Relaxed structures: NaSrVF6

One point defect at a time was put into NaSrVF6: F vacancy; F interstitial; Na interstitial. The perfect cell has 27 atoms. Its lattice was held, and the atoms relaxed.

NaSrVF6 (P312), spin-polarized, relaxed in r2SCAN:
{"group": "P312", "cell": {"a": 5.514, "c": 5.074}, "sites": [["F", "6l", 0.3748, 0.0435, 0.783], ["Na", "1a", 0, 0, 0], ["Sr", "1d", "1/3", "2/3", 0.5], ["V", "1e", "2/3", "1/3", 0]]}

NaSrVF6 (P312), spin-polarized, relaxed in PBEsol:
{"group": "P312", "cell": {"a": 5.504, "c": 5.069}, "sites": [["F", "6l", 0.3774, 0.0435, 0.7818], ["Na", "1a", 0, 0, 0], ["Sr", "1d", "1/3", "2/3", 0.5], ["V", "1e", "2/3", "1/3", 0]]}

NaSrVF6 (P312), spin-polarized, relaxed in r2SCAN+D3(BJ):
{"group": "P312", "cell": {"a": 5.497, "c": 5.044}, "sites": [["F", "6l", 0.3738, 0.0434, 0.7821], ["Na", "1a", 0, 0, 0], ["Sr", "1d", "1/3", "2/3", 0.5], ["V", "1e", "2/3", "1/3", 0]]}

A neutral F vacancy in NaSrVF6 (P312), 27-atom cell, spin-polarized, relaxed in r2SCAN:
26
Lattice="5.5139 0 5.0738 -2.7569 4.7751 5.0738 -2.7569 -4.7751 5.0738" pbc="T T T"
F -1.173 1.473 3.939
F -0.793 -1.808 3.976
V 0.018 -3.193 5.129
Na -0.187 -0.104 5.153
F 3.601 0.155 6.034
F 1.146 1.353 5.979
F 0.831 -1.759 6.182
F -2.079 0.163 6.174
F -1.859 2.964 6.159
F -1.591 -3.194 6.274
Sr 0.197 2.881 7.454
Sr -2.832 -1.598 7.648
Sr 2.791 -1.479 7.608
F 1.741 -3.097 9.045
F -0.809 -1.731 9.009
F 1.812 0.324 8.964
F 1.995 3.072 9.026
F -3.52 0.186 9.099
F -1.118 1.637 9.067
V 0.12 -3.072 10.127
V 2.719 1.62 10.138
Na -5.443 0.018 10.159
Na -0.041 0.052 10.21
F 1.118 1.679 11.24
F 0.614 -1.693 11.432
F -1.975 0.168 11.369

A neutral F vacancy in NaSrVF6 (P312), 27-atom cell, spin-polarized, relaxed in PBEsol:
26
Lattice="5.5039 0 5.0692 -2.752 4.7666 5.0692 -2.752 -4.7666 5.0692" pbc="T T T"
F -1.152 1.513 3.939
F -0.808 -1.794 3.969
V 0.008 -3.174 5.121
Na -0.15 -0.078 5.136
F 3.57 0.154 6.01
F 1.176 1.398 6.014
F 0.821 -1.756 6.194
F -2.027 0.187 6.208
F -1.875 2.963 6.161
F -1.608 -3.182 6.259
Sr 0.161 2.909 7.442
Sr -2.81 -1.581 7.63
Sr 2.793 -1.505 7.584
F 1.672 -3.132 8.99
F -0.807 -1.748 9.015
F 1.87 0.247 8.996
F 1.957 3.014 9.007
F -3.502 0.196 9.072
F -1.121 1.677 9.058
V 0.126 -3.063 10.12
Na -5.436 -0.005 10.123
V 2.73 1.6 10.135
Na -0.047 0.066 10.192
F 1.138 1.649 11.252
F 0.609 -1.706 11.422
F -1.996 0.176 11.36

A neutral F vacancy in NaSrVF6 (P312), 27-atom cell, spin-polarized, relaxed in r2SCAN+D3(BJ):
26
Lattice="5.4975 0 5.0439 -2.7487 4.761 5.0439 -2.7487 -4.761 5.0439" pbc="T T T"
F -1.185 1.436 3.895
F -0.787 -1.811 3.951
V 0.023 -3.186 5.11
Na -0.194 -0.112 5.124
F 1.139 1.347 5.908
F 3.598 0.165 5.993
F -2.101 0.133 6.118
F -1.831 2.941 6.129
F 0.83 -1.749 6.158
F -1.582 -3.191 6.258
Sr 0.223 2.855 7.42
Sr -2.84 -1.607 7.608
Sr 2.787 -1.446 7.569
F -0.794 -1.709 8.931
F 1.764 0.362 8.88
F 1.761 -3.082 8.989
F -1.111 1.631 9.018
F 2.008 3.091 8.981
F -3.502 0.179 9.054
V 0.124 -3.062 10.038
Na -5.413 0.022 10.119
V 2.704 1.617 10.078
Na -0.046 0.053 10.165
F 1.108 1.686 11.184
F -1.965 0.169 11.327
F 0.581 -1.7 11.374

A neutral F interstitial in NaSrVF6 (P312), 27-atom cell, spin-polarized, relaxed in r2SCAN:
28
Lattice="5.5139 0 5.0738 -2.7569 4.7751 5.0738 -2.7569 -4.7751 5.0738" pbc="T T T"
F 1.555 0.801 3.556
F -0.809 -1.79 3.83
F -1.152 1.554 4.165
F 2.714 -0.534 5.037
V 2.728 1.517 5.035
Na 0.031 -0.041 5.082
V -2.762 1.556 5.17
F -1.665 -3.22 5.896
F 0.605 -1.92 6.136
F -2.028 0.165 6.234
F 1.201 1.518 6.243
F -2 2.985 6.236
F 3.9 0.794 6.502
Sr 2.707 -1.393 7.429
Sr -2.781 -1.913 7.571
Sr -0.011 3.388 7.717
F 1.497 -3.267 8.898
F -3.538 0.165 8.907
F -1.177 1.622 8.975
F 2.086 2.856 9.013
F 1.974 0.202 9.102
F -0.789 -1.731 9.158
V -2.808 1.556 9.972
Na -0.026 0.062 10.113
Na 2.675 4.731 10.057
F 0.743 -1.731 11.064
F -2.031 0.203 11.114
F 1.124 1.622 11.246

A neutral F interstitial in NaSrVF6 (P312), 27-atom cell, spin-polarized, relaxed in PBEsol:
28
Lattice="5.5039 0 5.0692 -2.752 4.7666 5.0692 -2.752 -4.7666 5.0692" pbc="T T T"
F 1.549 0.788 3.539
F -0.807 -1.807 3.823
F -1.168 1.557 4.142
F 2.704 -0.526 5.032
V 2.723 1.511 5.03
Na 0.027 -0.033 5.082
V -2.762 1.554 5.161
F -1.646 -3.209 5.908
F 0.624 -1.917 6.129
F -2.04 0.161 6.224
F 1.199 1.531 6.241
F -1.996 2.959 6.234
F 3.894 0.775 6.507
Sr 2.712 -1.381 7.415
Sr -2.772 -1.917 7.565
Sr -0.022 3.39 7.717
F 1.494 -3.249 8.884
F -3.514 0.16 8.902
F -1.179 1.63 8.961
F 2.059 2.852 9.007
F 1.982 0.208 9.083
F -0.8 -1.736 9.153
V -2.797 1.554 9.967
Na 2.676 4.73 10.042
Na -0.026 0.058 10.107
F 0.758 -1.741 11.049
F -2.04 0.208 11.116
F 1.127 1.63 11.245

A neutral F interstitial in NaSrVF6 (P312), 27-atom cell, spin-polarized, relaxed in r2SCAN+D3(BJ):
28
Lattice="5.4975 0 5.0439 -2.7487 4.761 5.0439 -2.7487 -4.761 5.0439" pbc="T T T"
F 1.551 0.799 3.531
F -0.804 -1.775 3.799
F -1.141 1.552 4.148
F 2.709 -0.538 5.007
V 2.72 1.514 5.005
Na 0.034 -0.045 5.054
V -2.751 1.551 5.146
F -1.667 -3.208 5.855
F 0.6 -1.916 6.106
F -2.012 0.164 6.209
F 1.194 1.512 6.213
F -1.998 2.985 6.208
F 3.889 0.794 6.47
Sr 2.694 -1.393 7.39
Sr -2.774 -1.902 7.526
Sr -0.006 3.372 7.666
F 1.496 -3.257 8.839
F -3.538 0.164 8.843
F -1.173 1.611 8.911
F 2.085 2.846 8.952
F -0.784 -1.72 9.096
F 1.967 0.198 9.052
V -2.803 1.552 9.907
Na 2.663 4.714 9.996
Na -0.027 0.066 10.052
F 0.736 -1.72 11.006
F -2.025 0.198 11.045
F 1.12 1.612 11.19

A neutral Na interstitial in NaSrVF6 (P312), 27-atom cell, spin-polarized, relaxed in r2SCAN:
{"group": "R32", "cell": {"a": 9.55, "c": 15.221}, "sites": [["F", "18f", 0.0779, 0.8495, 0.7484], ["F", "18f", 0.0888, 0.5608, 0.7358], ["F", "18f", 0.0991, 0.8802, 0.4067], ["Na", "3a", 0, 0, 0], ["Na", "3b", 0, 0, 0.5], ["Na", "6c", 0, 0, 0.316], ["Sr", "9e", 0, 0.3471, 0.5], ["V", "9d", 0, 0.6591, 0]]}

A neutral Na interstitial in NaSrVF6 (P312), 27-atom cell, spin-polarized, relaxed in PBEsol:
{"group": "R32", "cell": {"a": 9.533, "c": 15.208}, "sites": [["F", "18f", 0.0811, 0.8497, 0.7479], ["F", "18f", 0.0879, 0.5606, 0.7366], ["F", "18f", 0.0991, 0.8782, 0.407], ["Na", "3a", 0, 0, 0], ["Na", "3b", 0, 0, 0.5], ["Na", "6c", 0, 0, 0.3152], ["Sr", "9e", 0, 0.3462, 0.5], ["V", "9d", 0, 0.6601, 0]]}

A neutral Na interstitial in NaSrVF6 (P312), 27-atom cell, spin-polarized, relaxed in r2SCAN+D3(BJ):
{"group": "R32", "cell": {"a": 9.522, "c": 15.132}, "sites": [["F", "18f", 0.076, 0.8486, 0.7495], ["F", "18f", 0.0886, 0.5603, 0.7356], ["F", "18f", 0.0997, 0.8813, 0.4065], ["Na", "3a", 0, 0, 0], ["Na", "3b", 0, 0, 0.5], ["Na", "6c", 0, 0, 0.3156], ["Sr", "9e", 0, 0.3475, 0.5], ["V", "9d", 0, 0.6584, 0]]}
